Relaxed structures: Ga5Al3Se8

Shear strain was applied to Ga5Al3Se8 between [1-100] and [0001]. The strain is the decrease of the right angle between them, in hundredths of a radian. Only the atoms relaxed in the strained cells.

Ga5Al3Se8 (P3m1), +1.12% shear strain between [1-100] and [0001], relaxed in PBE+D3(BJ) (GPAW):
{"group": "Cm", "cell": {"a": 6.512, "b": 3.76, "c": 32.076, "beta": 90.64}, "sites": [["Al", "2a", 0.0013, 0, 0.0377], ["Al", "2a", 0.165, 0.5, 0.2106], ["Al", "2a", 0.3317, 0, 0.7099], ["Ga", "2a", 0.0017, 0, 0.5369], ["Ga", "2a", 0.1678, 0.5, 0.2884], ["Ga", "2a", 0.3346, 0, 0.7877], ["Ga", "2a", 0.4988, 0.5, 0.9599], ["Ga", "2a", 0.499, 0.5, 0.4605], ["Se", "2a", 0.0031, 0, 0.3259], ["Se", "2a", 0.0032, 0, 0.8251], ["Se", "2a", 0.1634, 0.5, 0.9225], ["Se", "2a", 0.1699, 0.5, 0.0738], ["Se", "2a", 0.3303, 0, 0.4234], ["Se", "2a", 0.3371, 0, 0.5742], ["Se", "2a", 0.4964, 0.5, 0.6739], ["Se", "2a", 0.4965, 0.5, 0.1746]]}

Ga5Al3Se8 (P3m1), +2.25% shear strain between [1-100] and [0001], relaxed in PBE+D3(BJ) (GPAW):
{"group": "Cm", "cell": {"a": 6.512, "b": 3.76, "c": 32.077, "beta": 91.29}, "sites": [["Al", "2a", 0.0026, 0, 0.0377], ["Al", "2a", 0.1634, 0.5, 0.2106], ["Al", "2a", 0.3298, 0, 0.7099], ["Ga", "2a", 0.0039, 0, 0.5369], ["Ga", "2a", 0.1688, 0.5, 0.2884], ["Ga", "2a", 0.3361, 0, 0.7877], ["Ga", "2a", 0.4972, 0.5, 0.9599], ["Ga", "2a", 0.4982, 0.5, 0.4605], ["Se", "2a", 0.0061, 0, 0.3258], ["Se", "2a", 0.0067, 0, 0.8251], ["Se", "2a", 0.1598, 0.5, 0.9225], ["Se", "2a", 0.1731, 0.5, 0.0738], ["Se", "2a", 0.3276, 0, 0.4234], ["Se", "2a", 0.3413, 0, 0.5742], ["Se", "2a", 0.4926, 0.5, 0.6739], ["Se", "2a", 0.4929, 0.5, 0.1746]]}

Ga5Al3Se8 (P3m1), +3.38% shear strain between [1-100] and [0001], relaxed in PBE+D3(BJ) (GPAW):
{"group": "Cm", "cell": {"a": 6.513, "b": 3.76, "c": 32.08, "beta": 91.94}, "sites": [["Al", "2a", 0.0029, 0, 0.0377], ["Al", "2a", 0.1613, 0.5, 0.2105], ["Al", "2a", 0.3276, 0, 0.7099], ["Ga", "2a", 0.0076, 0, 0.5369], ["Ga", "2a", 0.1697, 0.5, 0.2883], ["Ga", "2a", 0.3375, 0, 0.7877], ["Ga", "2a", 0.4945, 0.5, 0.9599], ["Ga", "2a", 0.499, 0.5, 0.4606], ["Se", "2a", 0.0088, 0, 0.3258], ["Se", "2a", 0.01, 0, 0.8252], ["Se", "2a", 0.1551, 0.5, 0.9225], ["Se", "2a", 0.1751, 0.5, 0.0738], ["Se", "2a", 0.3265, 0, 0.4234], ["Se", "2a", 0.347, 0, 0.5742], ["Se", "2a", 0.4885, 0.5, 0.674], ["Se", "2a", 0.489, 0.5, 0.1746]]}
